Relaxed structures from a DFT study of Li on Al's site in AlAs (F-43m)

They can include metastable forms, forms that only their symmetry keeps from distorting, and reference structures, such as a clean host or a free molecule. Many lattices were held, and may come from another functional.

A supercell with the defect (31 Al, 32 As and 1 Li atoms, charge -2), relaxed in r2SCAN:
64
Lattice="0 11.3537 0 -11.3537 0 0 0 0 11.3537" pbc="T T T"
Al -5.676 0 0
Li 0 -0.001 0
Al -8.538 2.816 0.05
Al -5.677 5.677 0
Al 0 5.677 0
Al -2.815 8.539 0.05
As -9.937 1.416 1.417
As -4.244 1.417 1.417
As -1.417 4.243 1.418
As -7.088 4.266 1.417
As -9.937 7.11 1.418
As -4.266 7.087 1.417
As -7.11 9.936 1.418
As -1.417 9.936 1.417
Al -8.538 0.05 2.815
Al -11.303 2.816 2.815
Al -5.673 2.831 2.83
Al -8.523 5.68 2.83
Al -2.83 5.674 2.83
Al -5.679 8.524 2.83
Al -0.049 8.539 2.815
Al -2.815 11.304 2.815
As -1.417 1.417 4.244
As -9.937 9.936 4.244
As -7.088 1.416 4.266
As -9.937 4.266 4.266
As -4.256 4.255 4.256
As -7.099 7.098 4.256
As -1.417 7.087 4.266
As -4.266 9.937 4.266
Al -5.676 0 5.676
Al 0 0 5.676
Al -8.523 2.831 5.679
Al -2.83 2.831 5.673
Al -5.676 5.677 5.676
Al 0 5.677 5.676
Al -8.523 8.524 5.674
Al -2.83 8.524 5.679
As -9.937 1.417 7.111
As -4.266 1.416 7.088
As -7.099 4.255 7.099
As -1.417 4.266 7.088
As -9.937 7.087 7.088
As -4.256 7.098 7.099
As -7.088 9.937 7.088
As -1.418 9.936 7.111
Al -2.815 0.05 8.538
Al -5.679 2.831 8.523
Al -0.05 2.816 8.538
Al -8.523 5.674 8.523
Al -2.83 5.68 8.523
Al -11.303 8.539 8.538
Al -5.673 8.524 8.523
Al -8.538 11.304 8.538
As -7.111 1.417 9.937
As -1.417 1.416 9.937
As -9.937 4.243 9.937
As -4.266 4.266 9.937
As -7.088 7.087 9.937
As -1.418 7.11 9.937
As -9.937 9.936 9.937
As -4.244 9.936 9.937
Al -2.815 2.816 11.303
Al -8.538 8.539 11.303

A supercell with the defect (107 Al, 108 As and 1 Li atoms, charge -2), relaxed in r2SCAN:
216
Lattice="0 17.0306 0 -17.0306 0 0 0 0 17.0306" pbc="T T T"
Al -11.377 0 0
Al -5.653 0.001 -0.001
Al -8.516 2.834 0
Al -11.349 5.681 0.004
Al 0 5.653 0
Al -14.196 8.515 0
Al -8.515 8.516 0
Al -2.834 8.516 0
Al -5.68 11.35 0.003
Al 0.001 11.378 -0.001
Al -8.515 14.196 0
Al -14.217 2.814 0.055
Al -2.813 14.218 0.052
As -15.612 1.419 1.422
As -9.94 1.417 1.418
As -4.237 1.418 1.417
As -1.418 4.237 1.418
As -12.76 4.271 1.416
As -7.095 4.256 1.421
As -15.613 7.091 1.418
As -9.929 7.101 1.422
As -4.256 7.095 1.42
As -12.775 9.936 1.421
As -7.101 9.93 1.421
As -1.417 9.94 1.417
As -15.613 12.793 1.417
As -9.936 12.775 1.42
As -4.27 12.761 1.414
As -12.794 15.613 1.418
As -7.091 15.613 1.417
As -1.416 15.614 1.416
Al -8.515 0 2.834
Al -14.215 0.054 2.815
Al -16.977 2.816 2.815
Al -11.36 2.84 2.84
Al -5.661 2.825 2.824
Al -14.191 5.67 2.84
Al -8.513 5.674 2.838
Al -2.824 5.661 2.824
Al -11.356 8.517 2.838
Al -5.673 8.514 2.837
Al 0 8.516 2.834
Al -14.206 11.37 2.824
Al -8.516 11.357 2.837
Al -2.838 11.362 2.839
Al -11.369 14.206 2.824
Al -5.668 14.192 2.839
Al -0.052 14.218 2.813
Al -2.813 16.978 2.813
As -1.417 1.418 4.237
As -15.613 15.614 4.237
As -12.759 1.415 4.273
As -7.094 1.421 4.256
As -15.615 4.272 4.273
As -9.933 4.259 4.259
As -4.254 4.254 4.254
As -12.772 7.098 4.259
As -7.095 7.095 4.258
As -1.42 7.095 4.256
As -15.61 9.936 4.256
As -9.935 9.936 4.258
As -4.258 9.934 4.258
As -12.776 12.777 4.254
As -7.097 12.773 4.258
As -1.414 12.761 4.27
As -9.936 15.61 4.256
As -4.27 15.617 4.27
Al -11.348 0.003 5.682
Al 0.001 0.001 5.653
Al -14.191 2.84 5.671
Al -8.513 2.838 5.674
Al -2.824 2.825 5.661
Al -17.027 5.682 5.682
Al -11.354 5.676 5.677
Al -5.671 5.672 5.671
Al -14.193 8.517 5.674
Al -8.515 8.516 5.675
Al -2.837 8.514 5.673
Al -11.359 11.359 5.671
Al -5.675 11.355 5.675
Al -0.003 11.35 5.681
Al -14.206 14.206 5.661
Al -8.516 14.193 5.673
Al -2.838 14.192 5.668
Al -5.68 17.027 5.681
As -15.613 1.418 7.092
As -9.929 1.421 7.102
As -4.256 1.421 7.094
As -12.772 4.259 7.099
As -7.095 4.259 7.095
As -1.421 4.256 7.095
As -15.609 7.101 7.102
As -9.934 7.097 7.097
As -4.258 7.095 7.095
As -12.772 9.936 7.095
As -7.096 9.935 7.096
As -1.421 9.93 7.101
As -15.61 12.775 7.094
As -9.935 12.772 7.095
As -4.258 12.773 7.097
As -12.775 15.61 7.095
As -7.101 15.609 7.101
As -1.417 15.613 7.091
Al -14.196 0 8.516
Al -8.515 0 8.515
Al -2.834 0 8.515
Al -11.357 2.837 8.518
Al -5.674 2.838 8.513
Al 0 2.834 8.516
Al -14.194 5.674 8.518
Al -8.516 5.675 8.516
Al -2.838 5.674 8.513
Al -11.355 8.515 8.516
Al -5.675 8.516 8.515
Al 0 8.516 8.515
Al -14.193 11.356 8.513
Al -8.515 11.355 8.515
Al -2.837 11.357 8.516
Al -11.356 14.193 8.513
Al -5.673 14.193 8.516
Al 0 14.196 8.515
As -12.775 1.42 9.937
As -7.102 1.421 9.929
As -1.418 1.417 9.94
As -15.611 4.255 9.937
As -9.936 4.258 9.936
As -4.259 4.259 9.933
As -12.773 7.094 9.936
As -7.097 7.097 9.934
As -1.422 7.101 9.929
As -15.609 9.929 9.929
As -9.934 9.934 9.934
As -4.258 9.936 9.935
As -12.772 12.771 9.933
As -7.095 12.772 9.935
As -1.42 12.775 9.936
As -15.613 15.612 9.94
As -9.929 15.609 9.929
As -4.256 15.61 9.936
Al -5.682 0.003 11.348
Al -0.004 5.681 11.349
Al -17.027 11.349 11.348
Al -11.349 17.026 11.349
Al 0 0 11.377
Al -14.207 2.823 11.371
Al -8.518 2.837 11.357
Al -2.84 2.84 11.36
Al -11.36 5.67 11.36
Al -5.677 5.676 11.354
Al -14.194 8.512 11.357
Al -8.516 8.515 11.355
Al -2.838 8.517 11.356
Al -11.354 11.354 11.354
Al -5.671 11.359 11.359
Al -14.191 14.191 11.36
Al -8.513 14.193 11.356
Al -2.824 14.206 11.369
As -15.615 1.416 12.795
As -9.937 1.42 12.775
As -4.273 1.415 12.759
As -12.778 4.253 12.778
As -7.099 4.259 12.772
As -1.416 4.271 12.76
As -15.611 7.093 12.775
As -9.936 7.094 12.773
As -4.259 7.098 12.772
As -12.772 9.932 12.772
As -7.095 9.936 12.772
As -1.421 9.936 12.775
As -15.615 12.758 12.759
As -9.933 12.771 12.772
As -4.254 12.777 12.776
As -12.76 15.615 12.76
As -7.095 15.61 12.775
As -1.418 15.613 12.794
Al -8.516 0 14.196
Al -2.815 0.054 14.215
Al -11.371 2.823 14.207
Al -5.671 2.84 14.191
Al -0.055 2.814 14.217
Al -14.207 5.66 14.207
Al -8.518 5.673 14.194
Al -2.84 5.67 14.191
Al -11.357 8.512 14.194
Al -5.674 8.517 14.193
Al 0 8.515 14.196
Al -14.191 11.36 14.191
Al -8.513 11.356 14.193
Al -2.824 11.37 14.206
Al -16.977 14.215 14.215
Al -11.36 14.191 14.191
Al -5.661 14.206 14.206
Al -14.217 16.976 14.217
As -12.795 1.416 15.615
As -7.092 1.418 15.613
As -1.422 1.419 15.612
As -15.615 4.236 15.615
As -9.937 4.255 15.611
As -4.273 4.272 15.615
As -12.775 7.093 15.611
As -7.102 7.101 15.609
As -1.418 7.091 15.613
As -15.613 9.939 15.613
As -9.929 9.929 15.609
As -4.256 9.936 15.61
As -12.759 12.758 15.615
As -7.094 12.775 15.61
As -1.417 12.793 15.613
As -15.612 15.608 15.612
As -9.94 15.612 15.613
As -4.237 15.614 15.613
Li -17.026 0.004 17.026
Al -2.815 2.816 16.977
Al -5.682 5.682 17.027
Al -11.348 11.349 17.027
Al -14.215 14.215 16.977

A supercell with the defect (31 Al, 32 As and 1 Li atoms, charge -2), relaxed in HSE06 with r2SCAN's correction to the forces for the k-mesh:
64
Lattice="0 11.3524 0 -11.3524 0 0 0 0 11.3524" pbc="T T T"
Al -5.676 0 -0.001
Al -5.676 5.677 -0.001
Al 0.001 5.677 -0.001
Al -8.537 2.815 0.05
Al -2.815 8.538 0.05
As -9.939 1.413 1.414
As -4.243 1.416 1.417
As -1.417 4.242 1.417
As -7.088 4.265 1.417
As -9.936 7.109 1.417
As -4.266 7.087 1.417
As -7.11 9.935 1.417
As -1.413 9.939 1.413
Al -8.537 0.051 2.814
Al -11.301 2.815 2.814
Al -5.673 2.83 2.829
Al -8.522 5.68 2.829
Al -2.829 5.673 2.829
Al -5.679 8.523 2.829
Al -0.05 8.538 2.815
Al -2.814 11.302 2.814
As -1.417 1.416 4.243
As -9.936 9.935 4.243
As -7.088 1.416 4.266
As -9.936 4.265 4.266
As -4.255 4.254 4.255
As -7.098 7.097 4.255
As -1.417 7.087 4.266
As -4.266 9.935 4.266
Al -5.676 0.001 5.676
Al 0.001 0 5.676
Al -8.522 2.83 5.679
Al -2.829 2.83 5.673
Al -5.676 5.677 5.676
Al 0.001 5.677 5.676
Al -8.522 8.523 5.673
Al -2.829 8.523 5.679
As -9.936 1.416 7.11
As -4.266 1.416 7.088
As -7.098 4.254 7.098
As -1.417 4.265 7.088
As -9.936 7.087 7.088
As -4.255 7.097 7.098
As -7.088 9.935 7.088
As -1.417 9.935 7.11
Al -2.814 0.051 8.537
Al -5.679 2.83 8.522
Al -0.05 2.815 8.537
Al -8.522 5.674 8.522
Al -2.829 5.68 8.522
Al -11.301 8.538 8.537
Al -5.673 8.523 8.522
Al -8.537 11.302 8.537
As -7.11 1.416 9.936
As -1.414 1.413 9.939
As -9.936 4.242 9.936
As -4.266 4.265 9.936
As -7.088 7.087 9.936
As -1.417 7.109 9.936
As -9.939 9.938 9.939
As -4.243 9.935 9.936
Al -2.814 2.815 11.301
Al -8.537 8.538 11.301
Li -11.351 0 11.351

A supercell with the defect (31 Al, 32 As and 1 Li atoms, charge -2), relaxed in PBEsol with r2SCAN's correction to the forces for the k-mesh:
64
Lattice="0 11.3638 0 -11.3638 0 0 0 0 11.3638" pbc="T T T"
Al -5.681 0 0
Li 0 0 0
Al -5.681 5.682 0
Al 0 5.682 0
Al -8.547 2.817 0.052
Al -2.816 8.548 0.052
As -9.96 1.404 1.405
As -4.245 1.417 1.418
As -1.418 4.244 1.418
As -7.095 4.268 1.418
As -9.947 7.119 1.418
As -4.269 7.095 1.418
As -7.12 9.946 1.418
As -1.405 9.959 1.405
Al -8.547 0.053 2.816
Al -11.31 2.817 2.816
Al -5.678 2.832 2.831
Al -8.531 5.686 2.831
Al -2.831 5.679 2.831
Al -5.685 8.532 2.831
Al -0.052 8.548 2.816
Al -2.816 11.311 2.816
As -1.418 1.417 4.245
As -9.947 9.946 4.245
As -7.095 1.417 4.269
As -9.946 4.268 4.269
As -4.259 4.258 4.259
As -7.106 7.105 4.259
As -1.418 7.095 4.269
As -4.269 9.946 4.269
Al -5.681 0 5.681
Al 0 0 5.681
Al -8.531 2.832 5.685
Al -2.831 2.832 5.678
Al -5.681 5.682 5.681
Al 0 5.682 5.681
Al -8.531 8.532 5.678
Al -2.831 8.532 5.685
As -9.947 1.417 7.12
As -4.269 1.417 7.095
As -7.106 4.258 7.106
As -1.418 4.268 7.095
As -9.946 7.095 7.095
As -4.259 7.105 7.106
As -7.095 9.946 7.095
As -1.418 9.946 7.12
Al -2.816 0.053 8.547
Al -5.685 2.832 8.531
Al -0.052 2.817 8.547
Al -8.531 5.679 8.531
Al -2.831 5.686 8.531
Al -11.31 8.548 8.547
Al -5.678 8.532 8.531
Al -8.547 11.311 8.547
As -7.12 1.417 9.947
As -9.947 4.244 9.947
As -4.269 4.268 9.946
As -7.095 7.095 9.946
As -1.418 7.119 9.947
As -4.245 9.946 9.947
As -1.405 1.404 9.96
As -9.96 9.959 9.96
Al -2.816 2.817 11.31
Al -8.547 8.548 11.31
